Trigonal B3PAsSb from first principles

This crystal was built from Ga3PAsSb (P3m1; itself made from GaP by substitution) by replacing Ga by B.

We optimised the atoms and lattice with plane-wave PBE in VASP, keeping the symmetry. We then ran the hybrid HSE06 (VASP) on the result. For comparison we relaxed it with the machine-learned potential PET-MAD-S 1.6.

Computing times, on virtual CPUs of a shared server
Method | k-points | One run
PBE (VASP) | 8×8×3 | not given
MS2 (GPAW) | 8×8×3 | 54 s on 2 CPUs
HSE06 (VASP) | 5×5×2 | not given
PET-MAD-S 1.6 | n/a | under 1 s on 1 CPU
One run is the wall time to compute the 6-atom cell from scratch, at fixed geometry with those k-points, plus any analysis of its bands, orbitals and charges, which differs between methods.

The HSE06 k-mesh misses a band edge, which was reached by a step of 0.18 eV along the PBE bands. The formation energy's elemental references include orthorhombic P.

The crystal is trigonal (P3m1). Its primitive cell in JSON:
{"lattice_angstrom": [[1.73, -2.9964, 0.0], [-3.4599, 0.0, 0.0], [0.0, 0.0, -8.4902]], "species": ["P", "B", "B", "B", "As", "Sb"], "fractional": [[0.0, 0.0, 0.7608], [0.0, 0.0, 0.9916], [0.6667, 0.3333, 0.6898], [0.3333, 0.6667, 0.3159], [0.3333, 0.6667, 0.0736], [0.6667, 0.3333, 0.4182]]}

At 0 K, PBE finds no imaginary vibration at the zone centre. In PBE it is unstable against its elements.

Property | Method and value
Band gap (eV) | PBE gives 0.47, HSE06 gives 1.11
Formation energy (eV/atom) | PBE gives 0.095, PET-MAD-S 1.6 gives 0.007
Volume per atom (Å³) | PBE gives 14.67, PET-MAD-S 1.6 gives 14.40
Mean static permittivity | PBE gives 10.7
Bulk modulus (GPa) | PBE gives 124, PET-MAD-S 1.6 gives 135

In PBE the gap is indirect; the valence edge is mainly B p and Sb p.